Relaxed structures: AuSnSb

In AuSnSb, every Au atom was replaced by Cu or Ag. Each began in the structure of AuSnSb, and the atoms and the lattice relaxed within its symmetry.

AuSnSb (P3m1), relaxed in PBEsol (VASP):
{"group": "P3m1", "cell": {"a": 4.11, "c": 4.994}, "sites": [["Au", "1a", 0, 0, 0.0013], ["Sb", "1c", "2/3", "1/3", 0.7185], ["Sn", "1b", "1/3", "2/3", 0.294]]}

AuSnSb (P3m1), relaxed in r2SCAN-L (VASP):
{"group": "P3m1", "cell": {"a": 4.145, "c": 5.095}, "sites": [["Au", "1a", 0, 0, 0.0023], ["Sb", "1c", "2/3", "1/3", 0.7083], ["Sn", "1b", "1/3", "2/3", 0.3032]]}

CuSnSb (P3m1), relaxed in r2SCAN-L (VASP):
{"group": "P3m1", "cell": {"a": 4.154, "c": 4.865}, "sites": [["Cu", "1a", 0, 0, 0.9859], ["Sb", "1c", "2/3", "1/3", 0.7796], ["Sn", "1b", "1/3", "2/3", 0.2483]]}
